Relaxed structures: EuSrO2

A uniaxial stress strained EuSrO2 along [001]. Positive strain is tensile. Indices refer to the conventional cell of the ordered crystal (P2/m). On the cubic axes of the simpler crystal in which Sr and Eu aren't told apart, [001] is of the type <111>. The atoms and the rest of the lattice relaxed, so that the only stress is the imposed one.

EuSrO2 (P2/m), spin-polarized, relaxed in PBE:
{"group": "P2/m", "cell": {"a": 6.302, "b": 3.623, "c": 8.881, "beta": 90.09}, "sites": [["Eu", "1g", 0.5, 0, 0.5], ["Eu", "2n", 0.3359, 0.5, 0.1675], ["O", "1b", 0, 0.5, 0], ["O", "1d", 0.5, 0, 0], ["O", "2m", 0.1747, 0, 0.3312], ["O", "2n", 0.3406, 0.5, 0.664], ["Sr", "1f", 0, 0.5, 0.5], ["Sr", "2m", 0.1664, 0, 0.8343]]}

EuSrO2 (P2/m), +1.2% uniaxial strain along [001], spin-polarized, relaxed in PBE:
{"group": "P2/m", "cell": {"a": 6.284, "b": 3.613, "c": 8.988, "beta": 90.09}, "sites": [["Eu", "1g", 0.5, 0, 0.5], ["Eu", "2n", 0.3359, 0.5, 0.1676], ["O", "1b", 0, 0.5, 0], ["O", "1d", 0.5, 0, 0], ["O", "2m", 0.1747, 0, 0.3311], ["O", "2n", 0.3406, 0.5, 0.6639], ["Sr", "1f", 0, 0.5, 0.5], ["Sr", "2m", 0.1664, 0, 0.8344]]}

EuSrO2 (P2/m), +2.4% uniaxial strain along [001], spin-polarized, relaxed in PBE:
{"group": "P2/m", "cell": {"a": 6.268, "b": 3.603, "c": 9.094, "beta": 90.09}, "sites": [["Eu", "1g", 0.5, 0, 0.5], ["Eu", "2n", 0.3359, 0.5, 0.1677], ["O", "1b", 0, 0.5, 0], ["O", "1d", 0.5, 0, 0], ["O", "2m", 0.1746, 0, 0.3311], ["O", "2n", 0.3405, 0.5, 0.6639], ["Sr", "1f", 0, 0.5, 0.5], ["Sr", "2m", 0.1664, 0, 0.8345]]}

EuSrO2 (P2/m), +3.6% uniaxial strain along [001], spin-polarized, relaxed in PBE:
{"group": "P2/m", "cell": {"a": 6.253, "b": 3.594, "c": 9.201, "beta": 90.1}, "sites": [["Eu", "1g", 0.5, 0, 0.5], ["Eu", "2n", 0.3359, 0.5, 0.1679], ["O", "1b", 0, 0.5, 0], ["O", "1d", 0.5, 0, 0], ["O", "2m", 0.1746, 0, 0.331], ["O", "2n", 0.3405, 0.5, 0.6638], ["Sr", "1f", 0, 0.5, 0.5], ["Sr", "2m", 0.1664, 0, 0.8347]]}

EuSrO2 (P2/m), +3.6% uniaxial strain along [001], other dimensions held, spin-polarized, relaxed in PBE:
{"group": "P2/m", "cell": {"a": 6.302, "b": 3.623, "c": 9.201, "beta": 90.09}, "sites": [["Eu", "1g", 0.5, 0, 0.5], ["Eu", "2n", 0.3361, 0.5, 0.1682], ["O", "1b", 0, 0.5, 0], ["O", "1d", 0.5, 0, 0], ["O", "2m", 0.1746, 0, 0.3311], ["O", "2n", 0.3406, 0.5, 0.6638], ["Sr", "1f", 0, 0.5, 0.5], ["Sr", "2m", 0.1664, 0, 0.835]]}
